Trigonal Ta4WMoC6 from first principles

Ta4WMoC6 was built from Ta4WTiC6 (P3m1; itself made from TaC by substitution) by replacing Ti by Mo.

Method
PBE: plane-wave DFT (Quantum ESPRESSO), gave the structure
PET-OMAD-S: machine-learned potential, relaxed for itself
PBEsol: plane-wave DFT (VASP), relaxed for itself

Computing times, on virtual CPUs of a shared server
Method | k-points | One run
PBE (Quantum ESPRESSO) | 12×12×2 | 2.9 min on 8 CPUs
PBEsol (VASP) | 12×12×2 | not given
TPSS (VASP) | 12×12×2 | not given
PET-OMAD-S | n/a | under 1 s on 1 CPU
One run is the wall time to compute the 12-atom cell from scratch, at fixed geometry with those k-points, plus any analysis of its bands, orbitals and charges, which differs between methods.

A machine-learned potential finds that this structure, once disturbed, distorts and gains at least 10 meV per atom. The density of states is a broadened average over interpolated bands, and can be 20% or more from the value at the Fermi level itself. The formation energy's elemental references include diamond-cubic C.

Structure
The crystal is trigonal (P3m1). Its primitive cell in POSCAR format:
Ta4WMoC6
1.0
3.1401 0 0
-1.5701 2.7194 0
0 0 15.3739
C Mo Ta W
6 1 4 1
Direct
0.3333 0.6667 0.9172
0 0 0.7502
0.6667 0.3333 0.5858
0.3333 0.6667 0.4184
0 0 0.2485
0.6667 0.3333 0.08
0.3333 0.6667 0.6679
0.6667 0.3333 0.8329
0 0 0.5022
0.6667 0.3333 0.3334
0.3333 0.6667 0.1651
0 0 0.9984

Properties
Property | Method and value
Formation energy (eV/atom) | PBE gives −0.383, PET-OMAD-S gives −0.411, PBEsol gives −0.399
Volume per atom (Å³) | PBE gives 10.94, PET-OMAD-S gives 10.70, PBEsol gives 10.70
Density of states within 0.4 eV of E_F (states/eV per atom) | PBE gives 0.40, PBEsol gives 0.39

It has no band gap in PBE, and the states at the Fermi level are mainly Ta d and Mo d.

Stability
At 0 K, PET-OMAD-S finds it unstable, with imaginary vibration at the zone centre (down to 56i cm⁻¹).